Relaxed structures: LiNbO2

Biaxial strain was applied to LiNbO2 in the (0001) plane. Positive strain is tensile. The atoms and the rest of the lattice relaxed, so that the only stress is the imposed one.

LiNbO2 (P63/mmc), relaxed in PBE (VASP):
{"group": "P6_3/mmc", "cell": {"a": 2.919, "c": 10.521}, "sites": [["Li", "2a", 0, 0, 0], ["Nb", "2d", "1/3", "2/3", 0.75], ["O", "4f", "1/3", "2/3", 0.1237]]}

LiNbO2 (P63/mmc), -1% biaxial strain in the (0001) plane, relaxed in PBE (VASP):
{"group": "P6_3/mmc", "cell": {"a": 2.89, "c": 10.555}, "sites": [["Li", "2a", 0, 0, 0], ["Nb", "2d", "1/3", "2/3", 0.75], ["O", "4f", "1/3", "2/3", 0.1233]]}

LiNbO2 (P63/mmc), -0.5% biaxial strain in the (0001) plane, relaxed in PBE (VASP):
{"group": "P6_3/mmc", "cell": {"a": 2.905, "c": 10.538}, "sites": [["Li", "2a", 0, 0, 0], ["Nb", "2d", "1/3", "2/3", 0.75], ["O", "4f", "1/3", "2/3", 0.1235]]}

LiNbO2 (P63/mmc), +0.5% biaxial strain in the (0001) plane, relaxed in PBE (VASP):
{"group": "P6_3/mmc", "cell": {"a": 2.934, "c": 10.504}, "sites": [["Li", "2a", 0, 0, 0], ["Nb", "2d", "1/3", "2/3", 0.75], ["O", "4f", "1/3", "2/3", 0.1239]]}

LiNbO2 (P63/mmc), +1% biaxial strain in the (0001) plane, relaxed in PBE (VASP):
{"group": "P6_3/mmc", "cell": {"a": 2.948, "c": 10.489}, "sites": [["Li", "2a", 0, 0, 0], ["Nb", "2d", "1/3", "2/3", 0.75], ["O", "4f", "1/3", "2/3", 0.1241]]}

LiNbO2 (P63/mmc), +1% biaxial strain in the (0001) plane, other dimensions held, relaxed in PBE (VASP):
{"group": "P6_3/mmc", "cell": {"a": 2.948, "c": 10.521}, "sites": [["Li", "2a", 0, 0, 0], ["Nb", "2d", "1/3", "2/3", 0.75], ["O", "4f", "1/3", "2/3", 0.1243]]}
